Relaxed structures: Hf3TaSSe7

Sheets with different numbers of (100) layers were taken from layered Hf3TaSSe7, stacked as in the bulk. Indices refer to the conventional cell of the ordered crystal (Cm). Each sheet stands free in vacuum, and its atoms and in-plane lattice relaxed.

A sheet of Hf3TaSSe7 (Cm), 1 layer, relaxed in PBE+D3(BJ) (VASP):
12
Lattice="6.3033 0 0 0 7.2611 0 0 0 16.2461" pbc="T T F"
Se 5.271 1.849 6.502
Se 2.056 3.631 6.504
Se 5.271 5.413 6.502
S 2.097 0 6.68
Hf 0.016 0 8.114
Hf 3.145 1.798 8.107
Ta 0.003 3.631 8.125
Hf 3.145 5.463 8.107
Se 1.03 1.864 9.74
Se 4.238 3.631 9.716
Se 1.03 5.398 9.74
Se 4.213 0 9.755

A sheet of Hf3TaSSe7 (Cm), 2 layers, relaxed in PBE+D3(BJ) (VASP):
24
Lattice="6.2876 0 0 0 7.2491 0 0 0 22.2982" pbc="T T F"
Se 5.262 1.85 6.492
Se 2.046 3.625 6.49
Se 5.262 5.4 6.492
S 2.092 0 6.666
Hf 0.013 0 8.1
Hf 3.137 1.799 8.091
Ta 0.002 3.625 8.138
Hf 3.137 5.45 8.091
Se 4.2 0 9.734
Se 1.031 1.858 9.732
Se 4.222 3.625 9.713
Se 1.031 5.391 9.732
Se 2.052 0 12.565
Se 5.257 1.784 12.567
Se 5.257 5.465 12.567
S 2.094 3.625 12.734
Ta 6.287 0 14.165
Hf 3.134 1.829 14.174
Hf 0.023 3.625 14.184
Hf 3.134 5.421 14.174
Se 4.229 0 15.78
Se 1.026 1.76 15.804
Se 4.201 3.625 15.82
Se 1.026 5.489 15.804
